Relaxed structures: YAgSn2Se4

One point defect at a time was put into YAgSn2Se4: Y vacancy; Se-on-Ag antisite. The perfect cell has 32 atoms. Its lattice was held, and the atoms relaxed.

YAgSn2Se4 (P2/m), relaxed in r2SCAN (VASP):
{"group": "P2/m", "cell": {"a": 7.137, "b": 4.17, "c": 7.362, "beta": 109.32}, "sites": [["Ag", "1a", 0, 0, 0], ["Se", "2m", 0.2597, 0, 0.763], ["Se", "2n", 0.2484, 0.5, 0.2354], ["Sn", "1f", 0, 0.5, 0.5], ["Sn", "1g", 0.5, 0, 0.5], ["Y", "1e", 0.5, 0.5, 0]]}

YAgSn2Se4 (P2/m), relaxed in PBEsol (GPAW):
{"group": "P2/m", "cell": {"a": 7.006, "b": 4.109, "c": 7.309, "beta": 109.58}, "sites": [["Ag", "1a", 0, 0, 0], ["Se", "2m", 0.2581, 0, 0.7626], ["Se", "2n", 0.2439, 0.5, 0.2324], ["Sn", "1f", 0, 0.5, 0.5], ["Sn", "1g", 0.5, 0, 0.5], ["Y", "1e", 0.5, 0.5, 0]]}

A neutral Y vacancy in YAgSn2Se4 (P2/m), 32-atom cell, relaxed in r2SCAN (VASP):
{"group": "C2/m", "cell": {"a": 14.274, "b": 16.681, "c": 8.389, "beta": 124.09}, "sites": [["Ag", "8j", 0.246, 0.3761, 0.9944], ["Se", "4i", 0.2466, 0.5, 0.2345], ["Se", "4i", 0.2473, 0, 0.2545], ["Se", "8j", 0.0003, 0.1295, 0.2497], ["Se", "8j", 0.0017, 0.3763, 0.2356], ["Se", "8j", 0.2434, 0.2446, 0.2413], ["Sn", "2c", 0, 0, 0.5], ["Sn", "2d", 0, 0.5, 0.5], ["Sn", "4h", 0, 0.2439, 0.5], ["Sn", "8j", 0.2429, 0.1215, 0.4802], ["Y", "2b", 0, 0.5, 0], ["Y", "4g", 0, 0.2482, 0]]}

A neutral Y vacancy in YAgSn2Se4 (P2/m), 32-atom cell, relaxed in PBEsol (GPAW):
{"group": "C2/m", "cell": {"a": 14.013, "b": 16.437, "c": 8.257, "beta": 123.5}, "sites": [["Ag", "8j", 0.2433, 0.3752, 0.9934], ["Se", "4i", 0.2468, 0.5, 0.2366], ["Se", "4i", 0.2484, 0, 0.2439], ["Se", "8j", 0.0021, 0.1279, 0.7558], ["Se", "8j", 0.0023, 0.3759, 0.2392], ["Se", "8j", 0.2446, 0.2486, 0.2394], ["Sn", "2c", 0, 0, 0.5], ["Sn", "2d", 0, 0.5, 0.5], ["Sn", "4h", 0, 0.2438, 0.5], ["Sn", "8j", 0.2426, 0.1218, 0.48], ["Y", "2b", 0, 0.5, 0], ["Y", "4g", 0, 0.2485, 0]]}

A neutral Se-on-Ag antisite in YAgSn2Se4 (P2/m), 32-atom cell, relaxed in r2SCAN (VASP):
32
Lattice="4.6946 0 6.952 -7.1372 8.3406 -0.0073 -7.1372 -8.3406 -0.0073" pbc="T T T"
Y -10.863 -2.111 0.024
Y -10.867 2.121 0.02
Ag -6.929 -0.005 0.097
Se -1.308 0.008 0.329
Se -5.995 -2.257 1.307
Se -6.003 2.261 1.29
Se -9.536 -4.171 1.597
Se -9.614 0.006 1.596
Se -9.541 4.18 1.599
Se -5.818 -6.231 1.938
Se -5.817 6.246 1.933
Se -3.113 0.009 2.053
Sn -8.195 -2.14 3.187
Sn -8.179 2.15 3.163
Sn -4.692 -4.03 3.462
Sn -1.076 -2.08 3.498
Sn -11.737 0.008 3.52
Sn -1.085 2.089 3.499
Sn -4.692 4.039 3.462
Sn -5.033 0.003 4.025
Se -3.516 -5.876 5.092
Se -3.511 5.886 5.093
Se -7.051 -4.207 5.191
Se 0.031 0.004 5.249
Se -7.054 4.223 5.195
Se -3.803 -1.932 5.408
Se -3.809 1.939 5.411
Se -7.384 0.002 5.454
Ag -2.283 -4.352 6.914
Y 1.379 -1.967 6.907
Y 1.38 1.98 6.905
Ag -2.281 4.366 6.915

A neutral Se-on-Ag antisite in YAgSn2Se4 (P2/m), 32-atom cell, relaxed in PBEsol (GPAW):
32
Lattice="4.5794 0 6.8712 -7.0064 8.2184 0.0227 -7.0064 -8.2184 0.0227" pbc="T T T"
Ag -6.769 -4.298 0.041
Ag -6.772 4.31 0.041
Y -10.668 -2.08 0.084
Ag -6.919 0.006 0.085
Y -10.669 2.09 0.084
Se -1.199 -0.001 0.189
Se -5.845 -2.15 1.33
Se -5.843 2.164 1.329
Se -9.333 -4.113 1.61
Se -9.418 0.005 1.637
Se -9.334 4.122 1.611
Se -5.756 -6.136 1.914
Se -5.754 6.145 1.914
Se -2.97 0.006 2.072
Sn -8.089 -2.087 3.297
Sn -8.089 2.096 3.296
Sn -4.652 -3.959 3.386
Sn -4.65 3.969 3.385
Sn -1.212 -2.036 3.509
Sn -1.212 2.046 3.51
Sn -11.572 0.006 3.574
Sn -5.001 0.005 3.901
Se -3.43 -5.776 5.044
Se -3.432 5.788 5.044
Se -6.932 -4.138 5.194
Se -0.026 0.005 5.227
Se -6.932 4.147 5.193
Se -3.717 -1.902 5.355
Se -7.342 0.004 5.45
Se -3.718 1.911 5.356
Y 1.355 -1.933 6.83
Y 1.359 1.941 6.828
